Computed properties of RuSnPb (Ima2)

This crystal was modelled from RuSn2 (I4/mcm) by replacing 50% of the Sn by Pb in an ordered pattern.

We optimised the atoms and lattice with plane-wave r2SCAN in our DFT code, keeping the symmetry. For comparison we relaxed it with the hybrid HSE06 (our DFT code), PBEsol (our DFT code) and LDA+SOC (VASP).

Computing times, on virtual CPUs of a shared AMD EPYC server
Method | k-points | One run
r2SCAN (our DFT code) | 9×9×9 | 2.1 min on 1 CPU
r2SCAN (VASP) | 9×9×9 | not given
PBEsol (our DFT code) | 9×9×9 | 77 s on 1 CPU
LDA+SOC (VASP) | 9×9×9 | not given
r2SCAN+rVV10 (our DFT code) | 9×9×9 | 67 s on 1 CPU
OFR2 (VASP) | 9×9×9 | not given
HSE06 (our DFT code) | 7×7×7 | 93 s on 6 CPUs
HISS (our DFT code) | 7×7×7 | 3.5 min on 6 CPUs
One run is the wall time to compute the 6-atom cell from scratch, at fixed geometry with those k-points, plus any analysis of its bands, orbitals and charges, which differs between methods.

HSE06 tends to make a metal's bands too wide and its moments too large, so a GGA is often nearer to measurement. The density of states is a broadened average over interpolated bands, and can be 20% or more from the value at the Fermi level itself.

Property | r2SCAN | HSE06 | PBEsol | LDA+SOC
Formation energy (eV/atom) | 0.083 | 0.016 | 0.043 | 0.044
Volume per atom (Å³) | 20.69 | 20.30 | 20.25 | 19.83
Bulk modulus (GPa) | 115 | 120 | 120 | n/a
Density of states within 0.4 eV of E_F (states/eV per atom) | 0.71 | 0.51 | 0.76 | 0.73
Shear modulus (GPa) | 55 | 58 | 57 | n/a
Debye temperature from elasticity (K) | 266 | 273 | 269 | n/a

It has no band gap in r2SCAN, and the states at the Fermi level are mainly Ru d. It has none in HSE06 or HISS either. The machine-learned potential SevenNet-l3i5 disagrees on the shear modulus, giving 21 GPa. Local-orbital BLYP in the program SIESTA disagrees on the volume per atom, giving 23.30 Å³.

At 0 K, PBEsol finds no imaginary vibration at the zone centre. In r2SCAN it is unstable against its elements.

The crystal is orthorhombic (Ima2). Its primitive cell in POSCAR format:
RuSnPb
1.0
-3.2483 3.2604 2.9299
3.2483 -3.2604 2.9299
3.2483 3.2604 -2.9299
Ru Pb Sn
2 2 2
Direct
0.25 0.2584 0.0084
0.75 0.7584 0.0084
0.6583 0.1602 0.8185
0.8417 0.6602 0.5019
0.3276 0.8314 0.159
0.1724 0.3314 0.5038